Computed properties of VSi2I6 (C2/m)

This crystal was derived from VSn2I6 (C2/m) by replacing Sn by Si.

How was it computed?
r2SCAN+rVV10: meta-GGA DFT (our DFT code), gave the structure
HSE06: hybrid DFT (our DFT code), at the r2SCAN+rVV10 geometry
rVV10: plane-wave DFT (our DFT code), relaxed for itself

Computing times, on virtual CPUs of a shared AMD EPYC server
Method | k-points | One run
r2SCAN+rVV10 (our DFT code) | 6×6×3 | 87 s on 2 CPUs
rVV10 (our DFT code) | 6×6×3 | 58 s on 2 CPUs
r2SCAN (VASP) | 6×6×3 | not given
HSE06 (our DFT code) | 3×3×1 | 74 s on 1 CPU
LC-ωPBE (our DFT code) | 3×3×1 | 1.8 min on 1 CPU
PBEsol+DMFT (w2dynamics) | 8×8×4 | not given
One run is the wall time to compute the 9-atom cell from scratch, at fixed geometry with those k-points, plus any analysis of its bands, orbitals and charges, which differs between methods. DMFT's k-points and times are for primitive cells, which can have fewer atoms, and one run covers its bands and all the iterations of its loop.

Spin-orbit coupling is left out of the properties listed below, though the crystal holds I. The formation energy's elemental references include the I2 molecule. Bulk VSi2I6 was computed with parallel spins. At its relaxed geometry under rVV10, the lower of two antiparallel starts ends within 15 meV per magnetic atom, so the true order is left open.

Where are the atoms?
The crystal is monoclinic (C2/m). Its primitive cell in extended XYZ format, in Å:
9
Lattice="0 -4.129 0 -7.6832 2.0645 -0.0492 2.7289 0 -9.4805" pbc="T T T"
V 0 0 0
Si -1.667 -2.065 -3.188
Si -3.288 0 -6.341
I -5.35 -2.065 -6.708
I 0.396 0 -2.822
I -1.213 -2.065 -6.095
I -3.742 0 -3.435
I -1.959 -2.065 -0.264
I -2.995 0 -9.266

What does the calculation predict?
Method | Band gap (eV) | Formation energy (eV/atom) | Spin moment per atom (μB) | Volume per atom (Å³)
r2SCAN+rVV10 | 1.43 | −0.579 | 0.33 | 33.48
HSE06 | 2.13 | n/a | 0.33 | n/a
rVV10 | 0.84 | −0.551 | 0.33 | 34.10

In r2SCAN+rVV10 the valence edge is mainly V d and I p; the conduction edge is mainly Si p. LC-ωPBE typically makes a semiconductor's gap 4.5 eV too wide. The hybrid LC-ωPBE in our DFT code disagrees on the band gap, giving 5.80 eV. Dynamical mean-field theory (PBEsol+DMFT in w2dynamics; U = 5.8 eV and J = 0.64 eV on V d; a static U of 3 eV on I p) describes the paramagnet at 600 K. Such results depend on U and J, and a gap is typically 0.6 eV off. The paramagnet is an insulator, whose states are 57% V d just below the gap and 14% just above. It has a gap of about 1.8 eV and unscreened d moments of up to 3.0 μB.

What is known of its stability?
At 0 K, r2SCAN+rVV10 finds no imaginary vibration at the zone centre.